Computed properties of SnPb5Ge6Si8 (Pm)

SnPb5Ge6Si8 was modelled from Sn3Ge3Si4 (R3m; itself made from Si by substitution) by replacing 83.3% of the Sn by Pb in an ordered pattern.

We optimised the atoms and lattice with plane-wave PBE in VASP, keeping the symmetry. For comparison we relaxed it with the machine-learned potential PET-MAD-S 1.6.

Computing times, on virtual CPUs of a shared server
Method | k-points | One run
PBE (VASP) | 5×3×1 | 6.1 min on 4 CPUs
TPSS (VASP) | 5×3×1 | 8 min on 1 CPU
HSE06 (VASP) | 3×2×1 | 7.2 min on 2 CPUs
PET-MAD-S 1.6 | n/a | under 1 s on 1 CPU
One run is the wall time to compute the 20-atom cell from scratch, at fixed geometry with those k-points, plus any analysis of its bands, orbitals and charges, which differs between methods.

The crystal is monoclinic (Pm). Its primitive cell in POSCAR format:
SnPb5Ge6Si8
1.0
-2.1411 -3.7085 0
6.37 -3.6777 0.0178
-2.0868 1.2048 17.3587
Si Ge Pb Sn
8 6 5 1
Direct
0 0.9449 0.8512
0.5 0.4551 0.8497
0 0.1492 0.45
0.5 0.6496 0.449
0 0.1052 0.3149
0.5 0.6056 0.3137
0.5 0.8513 0.0568
0 0.3532 0.0606
0.5 0.0444 0.6337
0 0.5444 0.6317
0.5 0.996 0.4899
0 0.4961 0.4885
0 0.6997 0.0973
0.5 0.1981 0.0981
0 0.3018 0.9046
0 0.8979 0.696
0.5 0.4003 0.6948
0 0.7535 0.2573
0.5 0.2522 0.2582
0.5 0.8013 0.904

Method | Formation energy (eV/atom) | Volume per atom (Å³) | Bulk modulus (GPa)
PBE | 0.285 | 27.35 | n/a
PET-MAD-S 1.6 | 0.271 | 26.73 | 57

It has no band gap in PBE.

At 0 K, PET-MAD-S 1.6 finds no imaginary vibration in a supercell of 40 atoms. In PBE it is unstable against its elements.